RuCoNi2 (Imm2)

The starting structure is that of Co (P6_3/mmc), with 1/2 of the Co replaced by Ni and 1/4 of the Co replaced by Ru in one ordered arrangement.

Method
VASP relaxed the cell in PBEsol, with PBE PAW potentials (Co, Ni, Ru_pv), a 450 eV cutoff, Gaussian smearing of 0.1 eV. That geometry also served for r2SCAN (VASP). A copy was also relaxed with the machine-learned potential PET-OMat-S.

Computing times, on virtual CPUs of a shared Intel Xeon server
Method | k-points | One run
PBEsol (VASP) | 16×16×16 | not given
r2SCAN (VASP) | 16×16×16 | not given
OFR2 (VASP) | 16×16×16 | not given
PET-OMat-S | n/a | under 1 s on 1 CPU
PBEsol+DMFT (w2dynamics) | 16×16×16 | 19 min on 8 CPUs
One run is the wall time to compute the 4-atom cell from scratch, at fixed geometry with those k-points, plus any analysis of its bands, orbitals and charges, which differs between methods. DMFT's k-points and times are for primitive cells, which can have fewer atoms, and one run covers its bands and all the iterations of its loop.

The Fermi velocity is from interpolated bands, which at times puts it 10 to 20% too low. The density of states is a broadened average over interpolated bands, and can be 20% or more from the value at the Fermi level itself. Bulk RuCoNi2 was computed with parallel spins. At its relaxed geometry under PBEsol, one antiparallel start ends about 25 meV per magnetic atom higher, and no other order was tried. The k-mesh alone can make changes of about 3% in the density of states, so its trend here is hardly resolved.

Structure
data_RuCoNi2
_symmetry_space_group_name_H-M 'Imm2'
_symmetry_Int_Tables_number 44
_cell_length_a 2.516
_cell_length_b 8.171
_cell_length_c 4.381
_cell_angle_alpha 90
_cell_angle_beta 90
_cell_angle_gamma 90
loop_
_atom_site_label
_atom_site_fract_x
_atom_site_fract_y
_atom_site_fract_z
Co1 0.5 0 0.1643
Ni1 0 0.2476 0.3331
Ru1 0 0 0.6694

Properties
Property | Method and value
Formation energy (eV/atom) | PBEsol gives 0.127, PET-OMat-S gives 0.128
Spin moment per atom (μB) | PBEsol gives 0.78, r2SCAN gives 1.01
Volume per atom (Å³) | PBEsol gives 11.26, PET-OMat-S gives 11.65
Bulk modulus (GPa) | PET-OMat-S gives 205
Density of states at E_F (states/eV per atom) | PBEsol gives 1.50, r2SCAN gives 0.89
Mean Fermi velocity (10⁵ m/s) | PBEsol gives 2.2, r2SCAN gives 3.0

It has no band gap in PBEsol, and the states at the Fermi level are mainly Ni d, Co d and Ru d. Dynamical mean-field theory (PBEsol+DMFT in w2dynamics; U = 7.3 eV and J = 0.88 eV on Co d; U = 8.5 eV and J = 0.93 eV on Ni d; U = 4.7 eV and J = 0.62 eV on Ru d) describes the paramagnet at 600 K. Such results depend on U and J. The paramagnet is a Fermi liquid. It has a mass enhancement of 2.0 and unscreened d moments of up to 0.8 μB.

Stability
At 0 K, PET-OMat-S finds no imaginary vibration in a supercell of 64 atoms. In PBEsol it is unstable against its elements.